Relaxed structures: HfTeSe4

The amount of Y in a sheet of HfTeSe4 was varied, by putting it in place of one Hf atom in cells of 36 and 24 atoms. In each cell the atoms and the in-plane lattice relaxed.

A sheet of HfTeSe4, relaxed in r2SCAN+D3(BJ):
6
Lattice="0 -6.7905 0 3.8386 0 0 0 0 16.2469" pbc="T T F"
Se 0 -2.158 6.529
Se 1.919 -5.707 6.582
Te 1.919 -3.395 8.123
Hf 0 0 8.123
Se 0 -4.632 9.718
Se 1.919 -1.084 9.665

A sheet of HfTeSe4, relaxed in HSE06:
6
Lattice="0 -6.788 0 3.8464 0 0 0 0 16.2469" pbc="T T F"
Se 0 -2.171 6.545
Se 1.923 -5.697 6.586
Te 1.923 -3.394 8.123
Hf 0 0 8.123
Se 0 -4.617 9.702
Se 1.923 -1.091 9.661

Y substituting for Hf in a sheet of HfTeSe4, 16.7% Y, relaxed in r2SCAN:
36
Lattice="11.644 6.8215 0 -11.644 6.8215 0 0 0 16.2469" pbc="T T F"
Se -7.746 4.665 6.526
Se -3.898 4.664 6.541
Se 3.898 4.664 6.541
Se 7.746 4.665 6.526
Se 0 11.318 6.47
Se 0 4.625 6.561
Se -5.779 7.919 6.593
Se -1.929 7.877 6.581
Se 1.929 7.877 6.581
Se 5.779 7.919 6.593
Se -9.558 7.988 6.564
Se 9.558 7.988 6.564
Y 0 0 8.123
Te -5.822 3.411 8.123
Te -1.94 3.396 8.14
Te 1.94 3.396 8.14
Te 5.822 3.411 8.123
Hf -7.727 6.822 8.123
Hf -3.856 6.822 8.123
Hf 0 6.822 8.123
Hf 3.856 6.822 8.123
Hf 7.727 6.822 8.123
Te -1.94 10.247 8.107
Te 1.94 10.247 8.107
Se -9.558 5.655 9.683
Se -5.779 5.724 9.654
Se 5.779 5.724 9.654
Se 9.558 5.655 9.683
Se -1.929 5.766 9.666
Se 1.929 5.766 9.666
Se -7.746 8.979 9.721
Se -3.898 8.979 9.706
Se 0 9.018 9.686
Se 3.898 8.979 9.706
Se 7.746 8.979 9.721
Se 0 2.325 9.777

Y substituting for Hf in a sheet of HfTeSe4, 16.7% Y, relaxed in PBEsol:
36
Lattice="11.49 6.749 0 -11.49 6.749 0 0 0 16.2469" pbc="T T F"
Se -7.644 4.617 6.523
Se -3.845 4.618 6.536
Se 3.845 4.618 6.536
Se 7.644 4.617 6.523
Se 0 11.204 6.464
Se 0 4.583 6.556
Se -5.702 7.837 6.586
Se -1.903 7.799 6.576
Se 1.903 7.799 6.576
Se 5.702 7.837 6.586
Se -9.432 7.9 6.559
Se 9.432 7.9 6.559
Y 0 0 8.123
Te -5.745 3.374 8.123
Te -1.914 3.363 8.141
Te 1.914 3.363 8.141
Te 5.745 3.374 8.123
Hf -7.625 6.749 8.123
Hf -3.808 6.749 8.123
Hf 0 6.749 8.123
Hf 3.808 6.749 8.123
Hf 7.625 6.749 8.123
Te -1.914 10.135 8.106
Te 1.914 10.135 8.106
Se -9.432 5.598 9.688
Se 9.432 5.598 9.688
Se -5.702 5.661 9.661
Se -1.903 5.699 9.671
Se 1.903 5.699 9.671
Se 5.702 5.661 9.661
Se -7.644 8.881 9.724
Se -3.845 8.88 9.711
Se 0 8.915 9.691
Se 3.845 8.88 9.711
Se 7.644 8.881 9.724
Se 0 2.293 9.782

Y substituting for Hf in a sheet of HfTeSe4, 16.7% Y, relaxed in r2SCAN+D3(BJ):
36
Lattice="11.5889 6.7918 0 -11.5889 6.7918 0 0 0 16.2469" pbc="T T F"
Se -7.71 4.643 6.521
Se -3.879 4.643 6.535
Se 3.879 4.643 6.535
Se 7.71 4.643 6.521
Se 0 11.27 6.465
Se 0 4.605 6.555
Se -1.92 7.845 6.577
Se 1.92 7.845 6.577
Se -5.752 7.886 6.589
Se 5.752 7.886 6.589
Se -9.514 7.952 6.558
Se 9.514 7.952 6.558
Y 0 0 8.123
Te -5.794 3.396 8.123
Te -1.93 3.381 8.139
Te 1.93 3.381 8.139
Te 5.794 3.396 8.123
Hf -7.691 6.792 8.123
Hf -3.839 6.792 8.123
Hf 0 6.792 8.123
Hf 3.839 6.792 8.123
Hf 7.691 6.792 8.123
Te -1.93 10.203 8.108
Te 1.93 10.203 8.108
Se -9.514 5.631 9.689
Se 9.514 5.631 9.689
Se -5.752 5.698 9.658
Se -1.92 5.739 9.67
Se 1.92 5.739 9.67
Se 5.752 5.698 9.658
Se -7.71 8.94 9.726
Se -3.879 8.94 9.711
Se 3.879 8.94 9.711
Se 7.71 8.94 9.726
Se 0 8.978 9.692
Se 0 2.314 9.782

Y substituting for Hf in a sheet of HfTeSe4, 16.7% Y, relaxed in HSE06:
36
Lattice="11.584 6.8037 0 -11.584 6.8037 0 0 0 16.2469" pbc="T T F"
Se -7.702 4.643 6.535
Se -3.882 4.641 6.549
Se 3.882 4.641 6.549
Se 7.702 4.643 6.535
Se 0 11.277 6.485
Se 0 4.593 6.572
Se -5.75 7.912 6.593
Se -1.919 7.864 6.578
Se 1.919 7.864 6.578
Se 5.75 7.912 6.593
Se -9.512 7.98 6.565
Se 9.512 7.98 6.565
Y 0 0 8.123
Te -5.792 3.402 8.123
Te -1.93 3.386 8.138
Te 1.93 3.386 8.138
Te 5.792 3.402 8.123
Hf -7.685 6.804 8.123
Hf -3.832 6.804 8.123
Hf 0 6.804 8.123
Hf 3.832 6.804 8.123
Hf 7.685 6.804 8.123
Te -1.93 10.222 8.108
Te 1.93 10.222 8.108
Se -9.512 5.627 9.682
Se 9.512 5.627 9.682
Se -5.75 5.695 9.654
Se -1.919 5.744 9.669
Se 1.919 5.744 9.669
Se 5.75 5.695 9.654
Se -7.702 8.965 9.712
Se -3.882 8.967 9.698
Se 0 9.014 9.675
Se 3.882 8.967 9.698
Se 7.702 8.965 9.712
Se 0 2.331 9.761

Y substituting for Hf in a sheet of HfTeSe4, 25% Y, relaxed in r2SCAN:
24
Lattice="7.7934 6.827 0 -7.7934 6.827 0 0 0 16.2469" pbc="T T F"
Se -3.926 4.681 6.528
Se 3.926 4.681 6.528
Se 0 11.312 6.486
Se 0 4.637 6.561
Se -1.926 7.881 6.584
Se 1.926 7.881 6.584
Se -5.712 8.006 6.568
Se 5.712 8.006 6.568
Y 0 0 8.123
Te -1.951 3.393 8.14
Te 1.951 3.393 8.14
Hf -3.858 6.827 8.123
Hf 0 6.827 8.123
Hf 3.858 6.827 8.123
Te -1.951 10.261 8.107
Te 1.951 10.261 8.107
Se -5.712 5.648 9.679
Se 5.712 5.648 9.679
Se -1.926 5.773 9.663
Se 1.926 5.773 9.663
Se -3.926 8.973 9.719
Se 0 9.017 9.686
Se 3.926 8.973 9.719
Se 0 2.342 9.761

Y substituting for Hf in a sheet of HfTeSe4, 25% Y, relaxed in PBEsol:
24
Lattice="7.6923 6.7546 0 -7.6923 6.7546 0 0 0 16.2469" pbc="T T F"
Se -3.863 4.632 6.525
Se 3.863 4.632 6.525
Se 0 11.203 6.475
Se 0 4.589 6.561
Se -1.9 7.801 6.576
Se 1.9 7.801 6.576
Se -5.637 7.921 6.566
Se 5.637 7.921 6.566
Y 0 0 8.123
Te -1.926 3.363 8.145
Te 1.926 3.363 8.145
Hf -3.81 6.755 8.123
Hf 0 6.755 8.123
Hf 3.81 6.755 8.123
Te -1.926 10.147 8.102
Te 1.926 10.147 8.102
Se -5.637 5.589 9.681
Se 5.637 5.589 9.681
Se -1.9 5.709 9.67
Se 1.9 5.709 9.67
Se -3.863 8.877 9.722
Se 0 8.92 9.686
Se 3.863 8.877 9.722
Se 0 2.306 9.772

Y substituting for Hf in a sheet of HfTeSe4, 25% Y, relaxed in r2SCAN+D3(BJ):
24
Lattice="7.7559 6.7978 0 -7.7559 6.7978 0 0 0 16.2469" pbc="T T F"
Se -3.906 4.66 6.523
Se 3.906 4.66 6.523
Se 0 11.266 6.479
Se 0 4.616 6.556
Se -1.916 7.849 6.579
Se 1.916 7.849 6.579
Se -5.685 7.972 6.562
Se 5.685 7.972 6.562
Y 0 0 8.123
Te -1.942 3.378 8.141
Te 1.942 3.378 8.141
Hf -3.84 6.798 8.123
Hf 0 6.798 8.123
Hf 3.84 6.798 8.123
Te -1.942 10.217 8.106
Te 1.942 10.217 8.106
Se -5.685 5.623 9.684
Se 5.685 5.623 9.684
Se -1.916 5.746 9.668
Se 1.916 5.746 9.668
Se -3.906 8.935 9.724
Se 3.906 8.935 9.724
Se 0 8.98 9.691
Se 0 2.329 9.768

Y substituting for Hf in a sheet of HfTeSe4, 25% Y, relaxed in HSE06:
24
Lattice="7.7123 6.8281 0 -7.7123 6.8281 0 0 0 16.2469" pbc="T T F"
Se -3.884 4.677 6.53
Se 3.884 4.677 6.53
Se 0 11.314 6.485
Se 0 4.631 6.57
Se -1.905 7.896 6.577
Se 1.905 7.896 6.577
Se -5.656 8.027 6.57
Se 5.656 8.027 6.57
Y 0 0 8.123
Te -1.93 3.388 8.148
Te 1.93 3.388 8.148
Hf -3.814 6.828 8.123
Hf 0 6.828 8.123
Hf 3.814 6.828 8.123
Te -1.93 10.268 8.099
Te 1.93 10.268 8.099
Se -5.656 5.629 9.677
Se 5.656 5.629 9.677
Se -1.905 5.76 9.67
Se 1.905 5.76 9.67
Se -3.884 8.98 9.717
Se 0 9.025 9.677
Se 3.884 8.98 9.717
Se 0 2.342 9.762
